Sr4ZnS5 (I4/mmm)

Sr4ZnS5 was derived from Sr4CaS5 (I4/mmm) by replacing Ca by Zn.

How was it computed?
Our DFT code relaxed the cell in r2SCAN, with our DFT code's soft PAW datasets, plane waves to 500 eV, Gaussian smearing of 0.02 eV. That geometry also served for G0W0@PBEsol (VASP). A copy was also relaxed with PBEsol (our DFT code).

Computing times, on virtual CPUs of a shared AMD EPYC server
Method | k-points | One run
r2SCAN (our DFT code) | 6×6×6 | 77 s on 1 CPU
PBEsol (our DFT code) | 6×6×6 | 27 s on 1 CPU
r2SCAN+D4 (our DFT code) | 6×6×6 | 46 s on 1 CPU
r2SCANh (our DFT code) | 4×4×4 | 66 s on 2 CPUs
HSE06 (our DFT code) | 4×4×4 | 48 s on 2 CPUs
G0W0@PBEsol (VASP) | 3×3×3 | not given
evGW@r2SCAN (VASP) | 2×2×2 | not given
One run is the wall time to compute the 10-atom cell from scratch, at fixed geometry with those k-points, plus any analysis of its bands, orbitals and charges, which differs between methods. Semilocal runs correct the energies, forces and stresses of r2SCANh (our DFT code) and HSE06 (our DFT code) for a coarse k-mesh, and a single run's time leaves them out.

A machine-learned potential finds that this structure, once disturbed, distorts and gains at least 89 meV per atom. The G0W0@PBEsol k-mesh misses a band edge, which was reached by a step of 0.12 eV along the r2SCAN bands. The formation energy's elemental references include the S8 molecule.

Where are the atoms?
The crystal is tetragonal (I4/mmm). Its primitive cell in extended XYZ format, in Å:
10
Lattice="0 -4.2133 0 -4.2133 0 0 2.1066 -2.1066 -14.4641" pbc="T T T"
S -2.107 -2.107 0
S -2.107 -2.107 -11.906
S 0 -4.213 -2.558
S -2.107 -2.107 -5.754
S 0 -4.213 -8.711
Zn 0 0 0
Sr -2.107 -2.107 -8.774
Sr 0 -4.213 -5.69
Sr -2.107 -2.107 -2.725
Sr 0 -4.213 -11.74

What is known of its stability?
At 0 K, r2SCAN finds it unstable, with imaginary vibration at the zone centre (down to 171i cm⁻¹).

What does the calculation predict?
Property | r2SCAN | G0W0@PBEsol | PBEsol
Band gap (eV) | 2.01 | 2.46 | 1.59
Formation energy (eV/atom) | −2.012 | n/a | −1.770
Volume per atom (Å³) | 25.68 | n/a | 24.78
Bulk modulus (GPa) | n/a | n/a | 54

In r2SCAN the gap is indirect; the valence edge is mainly S p. evGW@r2SCAN tends to overestimate gaps. The self-consistent evGW@r2SCAN in the program VASP gives a band gap of 3.05 eV.